Monoclinic Ti5SnP6 from first principles

Ti5SnP6 was built from Ti5SnN6 (C2/m; itself made from TiN by substitution) by replacing N by P.

PBE: plane-wave DFT, gave the structure
SevenNet-0: machine-learned potential, relaxed for itself
r2SCAN: meta-GGA DFT, relaxed for itself

Computing times, on virtual CPUs of a shared Intel Xeon (Granite Rapids) server
Method | k-points | One run
PBE | 8×5×8 | 2.8 min on 1 CPU
r2SCAN | 8×5×8 | 3.9 min on 1 CPU
SevenNet-0 | n/a | under 1 s on 1 CPU
One run is the wall time to compute the 12-atom cell from scratch, at fixed geometry with those k-points, plus any analysis of its bands, orbitals and charges, which differs between methods.

The density of states is a broadened average over interpolated bands, and can be 20% or more from the value at the Fermi level itself. The formation energy's elemental references include orthorhombic P.

The crystal is monoclinic (C2/m). Its primitive cell in POSCAR format:
Ti5SnP6
1.0
0.6704 -3.4865 0
2.1235 0.4084 6.0061
-9.5218 -0.0232 0.0001
P Ti Sn
6 5 1
Direct
0.2553 0.7547 0.5105
0.9078 0.7275 0.8156
0.5866 0.7405 0.1732
0.7447 0.2453 0.4895
0.4134 0.2595 0.8268
0.0922 0.2725 0.1844
0.1737 0.9869 0.3474
0.8263 0.0131 0.6526
0.6763 0.5223 0.3526
0.3237 0.4777 0.6474
0 0.5 0
0.5 0 0

At 0 K, SevenNet-0 finds no imaginary vibration in a supercell of 48 atoms.

Property | PBE | SevenNet-0 | r2SCAN
Formation energy (eV/atom) | −0.856 | −0.962 | −0.937
Volume per atom (Å³) | 16.62 | 16.36 | 16.54
Bulk modulus (GPa) | n/a | 100 | n/a
Density of states within 0.4 eV of E_F (states/eV per atom) | 0.53 | n/a | 0.50

It has no band gap in PBE, and the states at the Fermi level are mainly Ti d.